Relaxed structures: TiMoSe4

In TiMoSe4, every Ti atom was replaced by V or Zr. Each began in the structure of TiMoSe4, and the atoms and the lattice relaxed within its symmetry.

TiMoSe4 (P-6m2), relaxed in r2SCAN+rVV10 (our DFT code):
{"group": "P-6m2", "cell": {"a": 3.39, "c": 12.912}, "sites": [["Mo", "1c", "1/3", "2/3", 0], ["Se", "2h", "1/3", "2/3", 0.3743], ["Se", "2i", "2/3", "1/3", 0.1261], ["Ti", "1f", "2/3", "1/3", 0.5]]}

TiMoSe4 (P-6m2), relaxed in rVV10 (VASP):
{"group": "P-6m2", "cell": {"a": 3.443, "c": 12.935}, "sites": [["Mo", "1c", "1/3", "2/3", 0], ["Se", "2h", "1/3", "2/3", 0.3725], ["Se", "2i", "2/3", "1/3", 0.1285], ["Ti", "1f", "2/3", "1/3", 0.5]]}

TiMoSe4 (P-6m2), relaxed in LDA (our DFT code):
{"group": "P-6m2", "cell": {"a": 3.321, "c": 12.422}, "sites": [["Mo", "1c", "1/3", "2/3", 0], ["Se", "2h", "1/3", "2/3", 0.3697], ["Se", "2i", "2/3", "1/3", 0.1312], ["Ti", "1f", "2/3", "1/3", 0.5]]}

TiMoSe4 (P-6m2), relaxed in BEEF-vdW (VASP):
{"group": "P-6m2", "cell": {"a": 3.422, "c": 13.771}, "sites": [["Mo", "1c", "1/3", "2/3", 0], ["Se", "2h", "1/3", "2/3", 0.3807], ["Se", "2i", "2/3", "1/3", 0.1196], ["Ti", "1f", "2/3", "1/3", 0.5]]}

VMoSe4 (P-6m2), spin-polarized, relaxed in r2SCAN+rVV10 (our DFT code):
{"group": "P-6m2", "cell": {"a": 3.318, "c": 12.963}, "sites": [["Mo", "1c", "1/3", "2/3", 0], ["Se", "2h", "1/3", "2/3", 0.3776], ["Se", "2i", "2/3", "1/3", 0.1275], ["V", "1f", "2/3", "1/3", 0.5]]}

VMoSe4 (P-6m2), spin-polarized, relaxed in BEEF-vdW (VASP):
{"group": "P-6m2", "cell": {"a": 3.348, "c": 13.841}, "sites": [["Mo", "1c", "1/3", "2/3", 0], ["Se", "2h", "1/3", "2/3", 0.3841], ["Se", "2i", "2/3", "1/3", 0.1208], ["V", "1f", "2/3", "1/3", 0.5]]}

ZrMoSe4 (P-6m2), relaxed in BEEF-vdW (VASP):
{"group": "P-6m2", "cell": {"a": 3.529, "c": 13.862}, "sites": [["Mo", "1c", "1/3", "2/3", 0], ["Se", "2h", "1/3", "2/3", 0.374], ["Se", "2i", "2/3", "1/3", 0.1165], ["Zr", "1f", "2/3", "1/3", 0.5]]}

ZrMoSe4 (P-6m2), held on the lattice of TiMoSe4, relaxed in r2SCAN+rVV10 (our DFT code):
{"group": "P-6m2", "cell": {"a": 3.39, "c": 12.911}, "sites": [["Mo", "1c", "1/3", "2/3", 0], ["Se", "2h", "1/3", "2/3", 0.3636], ["Se", "2i", "2/3", "1/3", 0.1258], ["Zr", "1f", "2/3", "1/3", 0.5]]}

ZrMoSe4 (P-6m2), held on the lattice of TiMoSe4, relaxed in rVV10 (VASP):
{"group": "P-6m2", "cell": {"a": 3.443, "c": 12.937}, "sites": [["Mo", "1c", "1/3", "2/3", 0], ["Se", "2h", "1/3", "2/3", 0.3617], ["Se", "2i", "2/3", "1/3", 0.1281], ["Zr", "1f", "2/3", "1/3", 0.5]]}

ZrMoSe4 (P-6m2), held on the lattice of TiMoSe4, relaxed in LDA (our DFT code):
{"group": "P-6m2", "cell": {"a": 3.321, "c": 12.423}, "sites": [["Mo", "1c", "1/3", "2/3", 0], ["Se", "2h", "1/3", "2/3", 0.3576], ["Se", "2i", "2/3", "1/3", 0.1307], ["Zr", "1f", "2/3", "1/3", 0.5]]}

ZrMoSe4 (P-6m2), held on the lattice of TiMoSe4, relaxed in BEEF-vdW (VASP):
{"group": "P-6m2", "cell": {"a": 3.421, "c": 13.77}, "sites": [["Mo", "1c", "1/3", "2/3", 0], ["Se", "2h", "1/3", "2/3", 0.3706], ["Se", "2i", "2/3", "1/3", 0.1196], ["Zr", "1f", "2/3", "1/3", 0.5]]}
